Relaxed structures: PtTe

Films of PtTe with (10-11) faces were cut to different thicknesses. Each has the bulk's composition, and bare surfaces. The in-plane lattice was held at the bulk's, and all atoms relaxed.

PtTe (R-3m), relaxed in PBEsol (GPAW):
{"group": "R-3m", "cell": {"a": 3.957, "c": 19.763}, "sites": [["Pt", "6c", 0, 0, 0.37], ["Te", "6c", 0, 0, 0.0988]]}

The (10-11) surface of PtTe (R-3m), 6.8 Å film, relaxed in PBEsol (GPAW):
8
Lattice="6.9725 0.0124 0 -1.1292 3.7917 0 0 0 19.0837" pbc="T T F"
Te 3.675 3.158 7.081
Te 0.917 2.337 8.079
Pt 5.776 3.784 8.379
Pt 4.492 1.338 8.865
Pt 2.488 2.805 10.219
Pt 1.204 0.359 10.705
Te 6.063 1.806 11.005
Te 3.305 0.984 12.003

The (10-11) surface of PtTe (R-3m), 13.5 Å film, relaxed in PBEsol (GPAW):
16
Lattice="6.9725 0.0124 0 -1.1292 3.7917 0 0 0 25.8481" pbc="T T F"
Te 0.037 0.011 5.929
Pt 5.982 1.782 7.495
Pt 1.089 0.324 8.391
Te 1.909 2.633 9.193
Te 5.134 1.529 9.892
Pt 0.076 0.023 10.849
Pt 1.082 2.386 11.663
Te 2.981 0.888 12.575
Te 5.135 3.593 13.273
Pt 0.062 2.083 14.185
Pt 2.197 0.654 15
Te 2.983 2.952 15.957
Te 6.207 1.848 16.655
Pt 1.184 0.353 17.457
Pt 2.134 2.7 18.353
Te 2.236 0.666 19.919
